Computed properties of Sr3Mg2Cu2As4 (P-3m1)

The starting structure is a calculated one from the Alexandria database (agm002285142).

How was it computed?
We optimised the atoms and lattice with plane-wave r2SCAN in our DFT code, keeping the symmetry. For comparison we relaxed it with the hybrid HSE06 (VASP).

Computing times, on virtual CPUs of a shared AMD EPYC server
Method | k-points | One run
r2SCAN (our DFT code) | 7×7×2 | 46 s on 1 CPU
r2SCAN+SOC (our DFT code) | 7×7×2 | 2.1 min on 2 CPUs
PBE0 (VASP) | 4×4×1 | not given
HSE06 (VASP) | 4×4×1 | not given
One run is the wall time to compute the 11-atom cell from scratch, at fixed geometry with those k-points, plus any analysis of its bands, orbitals and charges, which differs between methods. Semilocal runs correct the energies, forces and stresses of PBE0 (VASP) and HSE06 (VASP) for a coarse k-mesh, and a single run's time leaves them out.

For the thermal conductivity, force constants were fitted to randomly displaced supercells, with k-meshes of their own, for the phonons' Boltzmann equation with three-phonon, four-phonon and isotope scattering. The crystal is perfect, ordered and at its 0 K volume, and conduction and scattering by electrons are left out. With r2SCAN or PBEsol, half of about 90 measured crystals came within a fifth and nine in ten within a factor of 2, not counting the softest and most anharmonic, for which no value is given. Heat that tunnels between modes is added, by Wigner's formula. A random alloy can conduct several times less than an ordered one, and tens of times less if its masses differ widely. A learned potential lacks long-range dipole forces, and is typically 10 to 25% from DFT. The HSE06 k-mesh is coarse, which can put its gap about 0.05 eV off. A review of the runs doubts the band gap from PBE0 (VASP), as the step to a band edge, which was taken from another method's bands, may not hold here.

Where are the atoms?
The crystal is trigonal, P-3m1 (No. 164), with a = 4.317 Å, c = 15.982 Å. Its sites are Mg 2d (1/3, 2/3, 0.4405); Cu 2d (2/3, 1/3, 0.1330); As 2d (1/3, 2/3, 0.1326), 2d (2/3, 1/3, 0.3887); Sr 1a (0, 0, 0), 2c (0, 0, 0.2651).

What does the calculation predict?
Band gap (eV): r2SCAN gives 0.58, HSE06 gives 1.05
Formation energy (eV/atom): r2SCAN gives −1.040, HSE06 gives −1.022
Volume per atom (Å³): r2SCAN gives 23.45, HSE06 gives 23.55
Mean lattice thermal conductivity at 300 K (W/(m K)): r2SCAN gives 4.31

In r2SCAN the gap is indirect; the valence edge is mainly As p and Cu d. PBE0 typically makes a semiconductor's gap 0.5 eV too wide. The hybrid PBE0 in the program VASP disagrees on the band gap, giving 1.61 eV. Local-orbital rev-vdW-DF2 in the program CP2K disagrees on the band gap, giving 0.27 eV.

What is known of its stability?
At 0 K, r2SCAN finds no imaginary vibration at the zone centre.